Relaxed structures: Mg8PdAu2

In Mg8PdAu2, one Mg atom in 32 (next to 2 Au, 8 Mg and 2 Pd) was replaced by Li, Zn or In. All runs used one cell of 44 atoms, in which the atoms and the lattice relaxed.

Mg8PdAu2 (Immm), relaxed in PBEsol:
{"group": "Immm", "cell": {"a": 4.459, "b": 7.454, "c": 12.496}, "sites": [["Au", "4j", 0, 0.5, 0.1925], ["Mg", "4g", 0, 0.3057, 0], ["Mg", "4i", 0, 0, 0.1427], ["Mg", "8l", 0, 0.2217, 0.3443], ["Pd", "2b", 0, 0.5, 0.5]]}

Li substituting for Mg (next to 2 Au, 8 Mg and 2 Pd) in Mg8PdAu2 (Immm), 1 in 32, relaxed in r2SCAN:
{"group": "Fmm2", "cell": {"a": 8.951, "b": 14.784, "c": 25.242}, "sites": [["Au", "8c", 0, 0.2473, 0.8447], ["Au", "8c", 0, 0.2491, 0.6548], ["Au", "8d", 0.2473, 0, 0.0942], ["Au", "8d", 0.2496, 0, 0.9048], ["Li", "4a", 0, 0, 0.6751], ["Mg", "4a", 0, 0, 0.1801], ["Mg", "4a", 0, 0, 0.3185], ["Mg", "4a", 0, 0, 0.8263], ["Mg", "8b", 0.25, 0.25, 0.0726], ["Mg", "8b", 0.25, 0.25, 0.428], ["Mg", "8c", 0, 0.1093, 0.5808], ["Mg", "8c", 0, 0.1115, 0.0773], ["Mg", "8c", 0, 0.1116, 0.4196], ["Mg", "8c", 0, 0.112, 0.9244], ["Mg", "8c", 0, 0.1402, 0.7483], ["Mg", "8c", 0, 0.159, 0.2497], ["Mg", "16e", 0.2425, 0.0986, 0.5001], ["Mg", "16e", 0.2487, 0.1357, 0.6717], ["Mg", "16e", 0.25, 0.1389, 0.8277], ["Pd", "8c", 0, 0.2466, 0.5004], ["Pd", "8d", 0.2489, 0, 0.7514]]}

Li substituting for Mg (next to 2 Au, 8 Mg and 2 Pd) in Mg8PdAu2 (Immm), 1 in 32, relaxed in PBEsol:
{"group": "Fmm2", "cell": {"a": 8.921, "b": 14.73, "c": 25.171}, "sites": [["Au", "8c", 0, 0.2468, 0.8455], ["Au", "8c", 0, 0.2495, 0.654], ["Au", "8d", 0.247, 0, 0.0949], ["Au", "8d", 0.2496, 0, 0.9041], ["Li", "4a", 0, 0, 0.6746], ["Mg", "4a", 0, 0, 0.1798], ["Mg", "4a", 0, 0, 0.3183], ["Mg", "4a", 0, 0, 0.827], ["Mg", "8b", 0.25, 0.25, 0.0729], ["Mg", "8b", 0.25, 0.25, 0.4277], ["Mg", "8c", 0, 0.1089, 0.5807], ["Mg", "8c", 0, 0.1111, 0.0763], ["Mg", "8c", 0, 0.1113, 0.4196], ["Mg", "8c", 0, 0.1115, 0.9256], ["Mg", "8c", 0, 0.1391, 0.7482], ["Mg", "8c", 0, 0.16, 0.2497], ["Mg", "16e", 0.2405, 0.0984, 0.5001], ["Mg", "16e", 0.2486, 0.1361, 0.6723], ["Mg", "16e", 0.2498, 0.1394, 0.3271], ["Pd", "8c", 0, 0.2457, 0.5004], ["Pd", "8d", 0.2483, 0, 0.7514]]}

Zn substituting for Mg (next to 2 Au, 8 Mg and 2 Pd) in Mg8PdAu2 (Immm), 1 in 32, relaxed in r2SCAN:
{"group": "Fmm2", "cell": {"a": 8.939, "b": 14.883, "c": 25.052}, "sites": [["Au", "8c", 0, 0.2461, 0.8448], ["Au", "8c", 0, 0.2471, 0.1537], ["Au", "8d", 0.2476, 0, 0.095], ["Au", "8d", 0.2491, 0, 0.905], ["Mg", "4a", 0, 0, 0.1805], ["Mg", "4a", 0, 0, 0.3155], ["Mg", "4a", 0, 0, 0.8275], ["Mg", "8b", 0.25, 0.25, 0.0721], ["Mg", "8b", 0.25, 0.25, 0.4285], ["Mg", "8c", 0, 0.1093, 0.5833], ["Mg", "8c", 0, 0.1102, 0.0762], ["Mg", "8c", 0, 0.1115, 0.4176], ["Mg", "8c", 0, 0.112, 0.9261], ["Mg", "8c", 0, 0.1407, 0.7481], ["Mg", "8c", 0, 0.1613, 0.2494], ["Mg", "16e", 0.2359, 0.0978, 0.5004], ["Mg", "16e", 0.2467, 0.1363, 0.6716], ["Mg", "16e", 0.25, 0.1387, 0.8276], ["Pd", "8c", 0, 0.2444, 0.5009], ["Pd", "8d", 0.2394, 0, 0.7493], ["Zn", "4a", 0, 0, 0.6775]]}

Zn substituting for Mg (next to 2 Au, 8 Mg and 2 Pd) in Mg8PdAu2 (Immm), 1 in 32, relaxed in PBEsol:
{"group": "Fmm2", "cell": {"a": 8.904, "b": 14.846, "c": 24.971}, "sites": [["Au", "8c", 0, 0.2456, 0.8457], ["Au", "8c", 0, 0.2468, 0.153], ["Au", "8d", 0.2477, 0, 0.096], ["Au", "8d", 0.2491, 0, 0.9043], ["Mg", "4a", 0, 0, 0.1803], ["Mg", "4a", 0, 0, 0.315], ["Mg", "4a", 0, 0, 0.828], ["Mg", "8b", 0.25, 0.25, 0.0721], ["Mg", "8b", 0.25, 0.25, 0.4284], ["Mg", "8c", 0, 0.109, 0.5834], ["Mg", "8c", 0, 0.1097, 0.0751], ["Mg", "8c", 0, 0.1111, 0.4175], ["Mg", "8c", 0, 0.1115, 0.9273], ["Mg", "8c", 0, 0.1403, 0.7482], ["Mg", "8c", 0, 0.1622, 0.2495], ["Mg", "16e", 0.2334, 0.0975, 0.5004], ["Mg", "16e", 0.2468, 0.137, 0.6721], ["Mg", "16e", 0.2497, 0.139, 0.3271], ["Pd", "8c", 0, 0.2434, 0.5009], ["Pd", "8d", 0.2384, 0, 0.7492], ["Zn", "4a", 0, 0, 0.6774]]}

In substituting for Mg (next to 2 Au, 8 Mg and 2 Pd) in Mg8PdAu2 (Immm), 1 in 32, relaxed in r2SCAN:
{"group": "Fmm2", "cell": {"a": 8.989, "b": 14.986, "c": 24.969}, "sites": [["Au", "8c", 0, 0.2469, 0.154], ["Au", "8c", 0, 0.2495, 0.8455], ["Au", "8d", 0.2464, 0, 0.0942], ["Au", "8d", 0.2496, 0, 0.9043], ["In", "4a", 0, 0, 0.6808], ["Mg", "4a", 0, 0, 0.1777], ["Mg", "4a", 0, 0, 0.321], ["Mg", "4a", 0, 0, 0.8222], ["Mg", "8b", 0.25, 0.25, 0.0711], ["Mg", "8b", 0.25, 0.25, 0.4289], ["Mg", "8c", 0, 0.1112, 0.0768], ["Mg", "8c", 0, 0.1114, 0.9229], ["Mg", "8c", 0, 0.1115, 0.58], ["Mg", "8c", 0, 0.1117, 0.4204], ["Mg", "8c", 0, 0.1513, 0.25], ["Mg", "8c", 0, 0.1551, 0.7499], ["Mg", "16e", 0.2446, 0.0973, 0.4998], ["Mg", "16e", 0.2494, 0.1387, 0.6717], ["Mg", "16e", 0.25, 0.1392, 0.8284], ["Pd", "8c", 0, 0.2481, 0.5003], ["Pd", "8d", 0.2467, 0, 0.2509]]}

In substituting for Mg (next to 2 Au, 8 Mg and 2 Pd) in Mg8PdAu2 (Immm), 1 in 32, relaxed in PBEsol:
{"group": "Fmm2", "cell": {"a": 8.953, "b": 14.923, "c": 24.935}, "sites": [["Au", "8c", 0, 0.2467, 0.1534], ["Au", "8c", 0, 0.2494, 0.8462], ["Au", "8d", 0.2465, 0, 0.0949], ["Au", "8d", 0.2495, 0, 0.9037], ["In", "4a", 0, 0, 0.6809], ["Mg", "4a", 0, 0, 0.177], ["Mg", "4a", 0, 0, 0.3214], ["Mg", "4a", 0, 0, 0.8225], ["Mg", "8b", 0.25, 0.25, 0.0715], ["Mg", "8b", 0.25, 0.25, 0.4286], ["Mg", "8c", 0, 0.1108, 0.0758], ["Mg", "8c", 0, 0.111, 0.9237], ["Mg", "8c", 0, 0.1111, 0.5799], ["Mg", "8c", 0, 0.1114, 0.4208], ["Mg", "8c", 0, 0.1508, 0.2499], ["Mg", "8c", 0, 0.1555, 0.7499], ["Mg", "16e", 0.2433, 0.0973, 0.4998], ["Mg", "16e", 0.2492, 0.139, 0.6722], ["Mg", "16e", 0.25, 0.1395, 0.8278], ["Pd", "8c", 0, 0.2475, 0.5003], ["Pd", "8d", 0.2463, 0, 0.2509]]}
